Relaxed structures: CaY2Au2AgIn3

The Ca and Y atoms of CaY2Au2AgIn3 were arranged in different patterns on the sites that they share. All patterns used one cell of 18 atoms with 6 of these sites, and the atoms and the lattice relaxed.

CaY2Au2AgIn3 (Amm2), relaxed in r2SCAN:
{"group": "Amm2", "cell": {"a": 3.891, "b": 13.608, "c": 7.838}, "sites": [["Ag", "2a", 0, 0, 0.4081], ["Au", "4e", 0.5, 0.1694, 0.9034], ["Ca", "2a", 0, 0, 0.9996], ["In", "2b", 0.5, 0, 0.6693], ["In", "4e", 0.5, 0.1301, 0.2735], ["Y", "4d", 0, 0.2038, 0.6092]]}

CaY2Au2AgIn3 (Amm2), relaxed in PBEsol:
{"group": "Amm2", "cell": {"a": 3.841, "b": 13.498, "c": 7.772}, "sites": [["Ag", "2a", 0, 0, 0.5919], ["Au", "4e", 0.5, 0.1693, 0.0966], ["Ca", "2a", 0, 0, 0.9997], ["In", "2b", 0.5, 0, 0.3301], ["In", "4e", 0.5, 0.1306, 0.7268], ["Y", "4d", 0, 0.2035, 0.3912]]}

CaY2Au2AgIn3 (Imm2), relaxed in PBEsol:
{"group": "Imm2", "cell": {"a": 7.704, "b": 13.441, "c": 7.779}, "sites": [["Ag", "2a", 0, 0, 0.5914], ["Ag", "2b", 0, 0.5, 0.095], ["Au", "8e", 0.2489, 0.3346, 0.5906], ["Ca", "4d", 0, 0.2012, 0.3883], ["In", "4c", 0.2445, 0.5, 0.8298], ["In", "8e", 0.2492, 0.368, 0.2225], ["Y", "2a", 0, 0, 0], ["Y", "2b", 0, 0.5, 0.4982], ["Y", "4d", 0, 0.2951, 0.8886]]}

CaY2Au2AgIn3 (Cm), relaxed in PBEsol:
{"group": "Cm", "cell": {"a": 15.538, "b": 7.705, "c": 7.778, "beta": 119.95}, "sites": [["Ag", "2a", 0.0005, 0, 0.5866], ["Ag", "2a", 0.4981, 0, 0.5938], ["Au", "4b", 0.1681, 0.2696, 0.258], ["Au", "4b", 0.333, 0.2447, 0.9274], ["Ca", "2a", 0.0028, 0, 0.0027], ["Ca", "2a", 0.2003, 0, 0.5833], ["In", "4b", 0.0007, 0.2579, 0.3295], ["In", "4b", 0.1307, 0.2519, 0.8539], ["In", "4b", 0.3685, 0.2517, 0.5925], ["Y", "2a", 0.206, 0.5, 0.6002], ["Y", "2a", 0.2924, 0, 0.1848], ["Y", "2a", 0.3006, 0.5, 0.1832], ["Y", "2a", 0.4971, 0, 0.9934]]}

CaY2Au2AgIn3 (Ima2), relaxed in PBEsol:
{"group": "Ima2", "cell": {"a": 7.711, "b": 13.448, "c": 7.789}, "sites": [["Ag", "4b", 0.25, 0.0029, 0.6565], ["Au", "8c", 0.0159, 0.6647, 0.6599], ["Ca", "4b", 0.25, 0.2047, 0.8621], ["In", "4a", 0, 0, 0.9198], ["In", "8c", 0.0047, 0.6318, 0.0275], ["Y", "4b", 0.25, 0.0066, 0.2508], ["Y", "4b", 0.25, 0.7015, 0.3608]]}
